Computed properties of Co3PdSi8 (C2/m)

Co3PdSi8 was derived from Co3NiSi8 (C2/m; itself made from CoSi2 by substitution) by replacing Ni by Pd.

Method
The geometry is from PBEsol (420 eV cutoff) under symmetry constraints. Values from the machine-learned potential PET-OMat-S and r2SCAN follow a separate relaxation.

Computing times, on virtual CPUs of a shared Intel Xeon (Granite Rapids) server
Method | k-points | One run
PBEsol | 8×8×5 | 2.3 min on 1 CPU
r2SCAN | 8×8×5 | 4.3 min on 1 CPU
PET-OMat-S | n/a | under 1 s on 1 CPU
One run is the wall time to compute the 12-atom cell from scratch, at fixed geometry with those k-points, plus any analysis of its bands, orbitals and charges, which differs between methods.

The density of states is a broadened average over interpolated bands, and can be 20% or more from the value at the Fermi level itself. The properties listed below are for a state with no moment on Co.

Structure
The crystal is monoclinic (C2/m). Its primitive cell in extended XYZ format, in Å:
12
Lattice="1.8915 1.007 6.2262 -1.8937 1.0062 6.2256 0.0015 -6.688 0.1119" pbc="T T T"
Si 0 -0.042 2.348
Si 0.001 -4.6 0.97
Si -0.001 -2.408 8.754
Si -0.001 0 7.046
Si -0.002 -0.075 11.594
Si 0 -4.632 10.216
Si 0 -4.675 5.518
Si 0 -2.267 3.809
Co 0 0 0
Co -0.001 -0.151 9.323
Co 0.001 -4.524 3.241
Pd 0 -2.337 6.282

Properties
Formation energy (eV/atom): PBEsol gives −0.521, PET-OMat-S gives −0.399, r2SCAN gives −0.367
Volume per atom (Å³): PBEsol gives 13.17, PET-OMat-S gives 13.57, r2SCAN gives 13.20
Bulk modulus (GPa): PET-OMat-S gives 143
Density of states within 0.4 eV of E_F (states/eV per atom): PBEsol gives 0.28, r2SCAN gives 0.26

It has no band gap in PBEsol, and the states at the Fermi level are mainly Si p and Co d.

Stability
At 0 K, PET-OMat-S finds no imaginary vibration at the zone centre.